Relaxed structures: Si2CSn

In Si2CSn, a fraction x of the Sn atoms was replaced by Ge. Every composition used one cell of 12 atoms with 3 of these sites, and the atoms and the lattice relaxed.

Si2CSn (Fmm2), relaxed in SG4 (VASP):
{"group": "Fmm2", "cell": {"a": 3.658, "b": 8.903, "c": 9.02}, "sites": [["C", "4a", 0, 0, 0.8454], ["Si", "8c", 0, 0.1711, 0.9726], ["Sn", "4a", 0, 0, 0.2093]]}

Si2CSn (Fmm2), relaxed in LDA (CP2K):
{"group": "Fmm2", "cell": {"a": 3.625, "b": 8.841, "c": 8.948}, "sites": [["C", "4a", 0, 0, 0.8447], ["Si", "8c", 0, 0.1709, 0.9734], ["Sn", "4a", 0, 0, 0.2084]]}

Si6C3Sn2Ge (Fmm2), relaxed in PBEsol (our DFT code):
{"group": "Fmm2", "cell": {"a": 8.908, "b": 10.836, "c": 8.807}, "sites": [["C", "4a", 0, 0, 0.8475], ["C", "8c", 0, 0.1532, 0.3391], ["Ge", "4a", 0, 0, 0.2089], ["Si", "8d", 0.1649, 0, 0.9852], ["Si", "16e", 0.1727, 0.1642, 0.4694], ["Sn", "8c", 0, 0.1713, 0.7087]]}

Si6C3Sn2Ge (Fmm2), relaxed in SG4 (VASP):
{"group": "Fmm2", "cell": {"a": 8.88, "b": 10.8, "c": 8.784}, "sites": [["C", "4a", 0, 0, 0.847], ["C", "8c", 0, 0.1528, 0.3389], ["Ge", "4a", 0, 0, 0.2092], ["Si", "8d", 0.1645, 0, 0.9854], ["Si", "16e", 0.1726, 0.1642, 0.4692], ["Sn", "8c", 0, 0.1715, 0.7092]]}

Si6C3Sn2Ge (Fmm2), relaxed in HSE06 (our DFT code):
{"group": "Fmm2", "cell": {"a": 8.904, "b": 10.834, "c": 8.819}, "sites": [["C", "4a", 0, 0, 0.8473], ["C", "8c", 0, 0.1537, 0.3386], ["Ge", "4a", 0, 0, 0.2086], ["Si", "8d", 0.165, 0, 0.9847], ["Si", "16e", 0.1722, 0.1643, 0.4701], ["Sn", "8c", 0, 0.171, 0.7086]]}

Si6C3Sn2Ge (Fmm2), relaxed in LDA (CP2K):
{"group": "Fmm2", "cell": {"a": 8.82, "b": 10.707, "c": 8.722}, "sites": [["C", "4a", 0, 0, 0.847], ["C", "8c", 0, 0.1537, 0.3383], ["Ge", "4a", 0, 0, 0.2087], ["Si", "8d", 0.165, 0, 0.9854], ["Si", "16e", 0.1723, 0.1643, 0.4703], ["Sn", "8c", 0, 0.171, 0.708]]}

Si6C3SnGe2 (Fmm2), relaxed in PBEsol (our DFT code):
{"group": "Fmm2", "cell": {"a": 8.884, "b": 10.651, "c": 8.604}, "sites": [["C", "4a", 0, 0, 0.499], ["C", "8c", 0, 0.1814, 0.0077], ["Ge", "8c", 0, 0.1616, 0.3744], ["Si", "8d", 0.1747, 0, 0.6329], ["Si", "16e", 0.1658, 0.1693, 0.1488], ["Sn", "4a", 0, 0, 0.8756]]}

Si6C3SnGe2 (Fmm2), relaxed in HSE06 (our DFT code):
{"group": "Fmm2", "cell": {"a": 8.875, "b": 10.648, "c": 8.619}, "sites": [["C", "4a", 0, 0, 0.4985], ["C", "8c", 0, 0.1807, 0.0076], ["Ge", "8c", 0, 0.1619, 0.3742], ["Si", "8d", 0.174, 0, 0.6337], ["Si", "16e", 0.1658, 0.1692, 0.1487], ["Sn", "4a", 0, 0, 0.8755]]}

Si2CGe (Fmm2), relaxed in HSE06 (our DFT code):
{"group": "Fmm2", "cell": {"a": 3.485, "b": 8.839, "c": 8.46}, "sites": [["C", "4a", 0, 0, 0.8342], ["Ge", "4a", 0, 0, 0.2068], ["Si", "8c", 0, 0.1669, 0.9795]]}

Si2CGe (Fmm2), relaxed in LDA (CP2K):
{"group": "Fmm2", "cell": {"a": 3.436, "b": 8.765, "c": 8.377}, "sites": [["C", "4a", 0, 0, 0.8341], ["Ge", "4a", 0, 0, 0.2064], ["Si", "8c", 0, 0.1666, 0.9797]]}
